Relaxed structures: Li2S

Biaxial strain was applied to Li2S in the (100) plane. Positive strain is tensile. The atoms and the rest of the lattice relaxed, so that the only stress is the imposed one.

Li2S (Pnma), relaxed in r2SCAN+D3(BJ):
{"group": "Pnma", "cell": {"a": 6.215, "b": 3.755, "c": 7.139}, "sites": [["Li", "4c", 0.023, 0.25, 0.8325], ["Li", "4c", 0.1417, 0.25, 0.4285], ["S", "4c", 0.2448, 0.75, 0.6105]]}

Li2S (Pnma), -0.5% biaxial strain in the (100) plane, relaxed in r2SCAN (doubtful: two programs disagree under PBEsol):
{"group": "Pnma", "cell": {"a": 6.302, "b": 3.783, "c": 7.187}, "sites": [["Li", "4c", 0.0221, 0.25, 0.8347], ["Li", "4c", 0.1408, 0.25, 0.4281], ["S", "4c", 0.2444, 0.75, 0.6101]]}

Li2S (Pnma), -0.5% biaxial strain in the (100) plane, relaxed in PBEsol (doubtful: two programs disagree under PBEsol):
{"group": "Pnma", "cell": {"a": 6.245, "b": 3.747, "c": 7.14}, "sites": [["Li", "4c", 0.0247, 0.25, 0.832], ["Li", "4c", 0.1416, 0.25, 0.4294], ["S", "4c", 0.2443, 0.75, 0.6121]]}

Li2S (Pnma), -1% biaxial strain in the (100) plane, relaxed in r2SCAN (doubtful: two programs disagree under PBEsol):
{"group": "Pnma", "cell": {"a": 6.314, "b": 3.764, "c": 7.151}, "sites": [["Li", "4c", 0.0235, 0.25, 0.8339], ["Li", "4c", 0.1405, 0.25, 0.4284], ["S", "4c", 0.2439, 0.75, 0.6108]]}

Li2S (Pnma), -1% biaxial strain in the (100) plane, relaxed in PBEsol (doubtful: two programs disagree under PBEsol):
{"group": "Pnma", "cell": {"a": 6.258, "b": 3.728, "c": 7.104}, "sites": [["Li", "4c", 0.0257, 0.25, 0.8316], ["Li", "4c", 0.1411, 0.25, 0.4296], ["S", "4c", 0.2438, 0.75, 0.6126]]}

Li2S (Pnma), -1.5% biaxial strain in the (100) plane, relaxed in r2SCAN (doubtful: two programs disagree under PBEsol):
{"group": "Pnma", "cell": {"a": 6.325, "b": 3.745, "c": 7.115}, "sites": [["Li", "4c", 0.0249, 0.25, 0.8333], ["Li", "4c", 0.1402, 0.25, 0.4287], ["S", "4c", 0.2434, 0.75, 0.6114]]}

Li2S (Pnma), -1.5% biaxial strain in the (100) plane, relaxed in PBEsol (doubtful: two programs disagree under PBEsol):
{"group": "Pnma", "cell": {"a": 6.271, "b": 3.71, "c": 7.069}, "sites": [["Li", "4c", 0.0267, 0.25, 0.8313], ["Li", "4c", 0.1406, 0.25, 0.4298], ["S", "4c", 0.2434, 0.75, 0.6132]]}

Li2S (Pnma), -1.5% biaxial strain in the (100) plane, relaxed in r2SCAN+D3(BJ):
{"group": "Pnma", "cell": {"a": 6.25, "b": 3.699, "c": 7.031}, "sites": [["Li", "4c", 0.0262, 0.25, 0.8311], ["Li", "4c", 0.1404, 0.25, 0.4292], ["S", "4c", 0.2435, 0.75, 0.6122]]}

Li2S (Pnma), -1.5% biaxial strain in the (100) plane, other dimensions held, relaxed in r2SCAN (doubtful: two programs disagree under PBEsol):
{"group": "Pnma", "cell": {"a": 6.291, "b": 3.745, "c": 7.115}, "sites": [["Li", "4c", 0.0244, 0.25, 0.833], ["Li", "4c", 0.1405, 0.25, 0.4287], ["S", "4c", 0.2438, 0.75, 0.6112]]}

Li2S (Pnma), -1.5% biaxial strain in the (100) plane, other dimensions held, relaxed in PBEsol (doubtful: two programs disagree under PBEsol):
{"group": "Pnma", "cell": {"a": 6.232, "b": 3.71, "c": 7.069}, "sites": [["Li", "4c", 0.0263, 0.25, 0.8308], ["Li", "4c", 0.1411, 0.25, 0.4298], ["S", "4c", 0.2438, 0.75, 0.6129]]}
